Crystal record: BaGeS2O8 (R-3m)

The starting structure is a calculated one from the Alexandria database (agm004873556).

How was it computed?
We optimised the atoms and lattice with plane-wave HSE06 in VASP, keeping the symmetry. For comparison we relaxed it with r2SCAN (VASP) and the machine-learned potential MACE-MPA-0.

Computing times, on virtual CPUs of a shared Intel Xeon server
Method | k-points | One run
HSE06 (VASP) | 3×3×3 | not given
r2SCAN (VASP) | 6×6×6 | not given
mBJ (VASP) | 6×6×6 | not given
TASK (GPAW) | 6×6×6 | 5.4 min on 4 CPUs
r2SCAN0 (VASP) | 3×3×3 | not given
HSE06+BSE (VASP) | 5×5×5 | not given
MACE-MPA-0 | n/a | under 1 s on 1 CPU
One run is the wall time to compute the 12-atom cell from scratch, at fixed geometry with those k-points, plus any analysis of its bands, orbitals and charges, which differs between methods. Semilocal runs correct the energies, forces and stresses of HSE06 (VASP) for a coarse k-mesh, and a single run's time leaves them out. The time of a method with +BSE in its name includes its semilocal bands and screening, but not the run whose gap it borrows.

A machine-learned potential finds that this structure, once disturbed, distorts and gains at least 10 meV per atom. The formation energy's elemental references include the S8 molecule. The HSE06 k-mesh is coarse, which can put its gap about 0.05 eV off.

Where are the atoms?
data_BaGeS2O8
_symmetry_space_group_name_H-M 'R-3m'
_symmetry_Int_Tables_number 166
_cell_length_a 5.393
_cell_length_b 5.393
_cell_length_c 18.711
_cell_angle_alpha 90
_cell_angle_beta 90
_cell_angle_gamma 120
loop_
_atom_site_label
_atom_site_fract_x
_atom_site_fract_y
_atom_site_fract_z
O1 0 0 0.1498
O2 0.5185 0.0371 0.0784
S1 0 0 0.2271
Ge1 0 0 0.5
Ba1 0 0 0

Ge has 6 O at 2.39 Å; S has 4 O at 1.45 to 1.48 Å.

What does the calculation predict?
Property | HSE06 | r2SCAN | MACE-MPA-0
Band gap (eV) | 5.22 | 4.27 | n/a
Formation energy (eV/atom) | −1.841 | −1.896 | −1.891
Volume per atom (Å³) | 13.09 | 12.89 | 13.55
Bulk modulus (GPa) | n/a | n/a | 54
Harmonic-mean hole mass (m_e) | n/a | 1.67 | n/a

In HSE06 the gap is indirect; the valence edge is mainly O p and Ge s. Excitons were added by the Bethe-Salpeter equation (HSE06+BSE, in VASP), on PBEsol bands moved rigidly to the gap of HSE06. In tests, such excitons' binding energies lay up to 35% above those of published calculations. The ions are held still. In a polar crystal their screening weakens the real binding, at times severalfold if it is well under 1 eV. The equation's k-mesh and limited bands can put its refractive index 5% off, or 10% near the absorption edge. HSE06's gap is often 1 to 3 eV too narrow in a wide-gap crystal, and about 1 eV in a thin film, which puts the excitons too low by as much, and an index up to 15% too high. In HSE06+BSE, the lowest direct exciton's binding energy is 0.87 eV, the lowest bright exciton's energy is 4.57 eV and the mean refractive index at 589 nm is 1.95. The binding energy counts from the smallest direct gap, and that exciton is bright.

What is known of its stability?
At 0 K, MACE-MPA-0 finds it unstable, with imaginary vibration at the zone centre (down to 56i cm⁻¹).